Crystal record: Ca2ScSbO6 (P4/mmm)

Ca2ScSbO6 was built from Ba2LuTaO6 (P4/mmm; itself made from PbZrO3 by substitution) by replacing Lu by Sc, then replacing Ba by Sr, then replacing Sr by Ca, then replacing Ta by Sb.

r2SCAN: meta-GGA DFT (VASP), gave the structure
HSE06: hybrid DFT (VASP), at the r2SCAN geometry
PBEsol: plane-wave DFT (VASP), relaxed for itself
PET-OMat-S: machine-learned potential, relaxed for itself

Computing times, on virtual CPUs of a shared Intel Xeon server
Method | k-points | One run
r2SCAN (VASP) | 9×9×4 | 3 min on 2 CPUs
PBEsol (VASP) | 9×9×4 | 3.4 min on 1 CPU
MS2 (VASP) | 9×9×4 | 5.7 min on 1 CPU
HSE06 (VASP) | 5×5×2 | 3.9 min on 16 CPUs
PET-OMat-S | n/a | under 1 s on 1 CPU
One run is the wall time to compute the 10-atom cell from scratch, at fixed geometry with those k-points, plus any analysis of its bands, orbitals and charges, which differs between methods.

A machine-learned potential finds that this structure, once disturbed, distorts and gains at least 132 meV per atom. Spin-orbit coupling is left out of the properties listed below, though the crystal holds Sb.

The crystal is tetragonal (P4/mmm). Its primitive cell in POSCAR format:
Ca2ScSbO6
1.0
0 3.9963 0
0 0 3.9963
8.0001 0 0
O Ca Sc Sb
6 2 1 1
Direct
0 0 0.2612
0 0.5 0
0.5 0 0
0 0 0.7388
0 0.5 0.5
0.5 0 0.5
0.5 0.5 0.2132
0.5 0.5 0.7868
0 0 0
0 0 0.5

Ca has 4 O at 2.63 Å; Sc has 6 O at 2.00 to 2.09 Å; Sb has 6 O at 1.91 to 2.00 Å.

Property | r2SCAN | HSE06 | PBEsol | PET-OMat-S
Band gap (eV) | 2.16 | 3.06 | 1.57 | n/a
Formation energy (eV/atom) | −2.810 | n/a | −2.627 | n/a
Volume per atom (Å³) | 12.78 | n/a | 12.73 | 13.14
Harmonic-mean electron mass (m_e) | 0.382 | n/a | 0.362 | n/a

In r2SCAN the valence edge is mainly O p; the conduction edge is mainly Sb s and O p.

At 0 K, PET-OMat-S finds it unstable, with imaginary vibration at the zone centre (down to 107i cm⁻¹).